Relaxed structures: Mn2CoPd

Films of Mn2CoPd with (110) faces were cut to different thicknesses. Each has the bulk's composition, and bare surfaces. Indices refer to the conventional cell of the ordered crystal (P4/mmm). The in-plane lattice was held at the bulk's, and all atoms relaxed.

Mn2CoPd (P4/mmm), spin-polarized, relaxed in PBEsol (VASP):
{"group": "P4/mmm", "cell": {"a": 2.924, "c": 6.003}, "sites": [["Co", "1b", 0, 0, 0.5], ["Mn", "2h", 0.5, 0.5, 0.2717], ["Pd", "1a", 0, 0, 0]]}

The (110) surface of Mn2CoPd (P4/mmm), 4.1 Å film, spin-polarized, relaxed in PBEsol (VASP):
8
Lattice="6.003 0 0 0 4.1347 0 0 0 15.0674" pbc="T T F"
Mn 1.615 0 6.489
Mn 4.388 0 6.489
Pd 0 2.067 6.54
Co 3.001 2.067 6.641
Co 3.001 0 8.426
Pd 0 0 8.527
Mn 1.615 2.067 8.578
Mn 4.388 2.067 8.578

The (110) surface of Mn2CoPd (P4/mmm), 6.2 Å film, spin-polarized, relaxed in PBEsol (VASP):
12
Lattice="6.003 0 0 0 4.1347 0 0 0 17.1347" pbc="T T F"
Mn 1.624 0 6.484
Mn 4.379 0 6.484
Pd 0 2.067 6.557
Co 3.001 2.067 6.694
Pd 0 0 8.567
Co 3.001 0 8.567
Mn 1.623 2.067 8.567
Mn 4.38 2.067 8.567
Co 3.001 2.067 10.441
Pd 0 2.067 10.578
Mn 1.624 0 10.65
Mn 4.379 0 10.65

The (110) surface of Mn2CoPd (P4/mmm), 8.3 Å film, spin-polarized, relaxed in PBEsol (VASP):
16
Lattice="6.003 0 0 0 4.1347 0 0 0 19.2021" pbc="T T F"
Mn 1.62 0 6.49
Mn 4.383 0 6.49
Pd 0 2.067 6.546
Co 3.001 2.067 6.65
Pd 0 0 8.568
Co 3.001 0 8.577
Mn 1.627 2.067 8.564
Mn 4.375 2.067 8.564
Mn 1.627 0 10.638
Mn 4.375 0 10.638
Pd 0 2.067 10.634
Co 3.001 2.067 10.625
Co 3.001 0 12.552
Pd 0 0 12.656
Mn 1.62 2.067 12.712
Mn 4.383 2.067 12.712
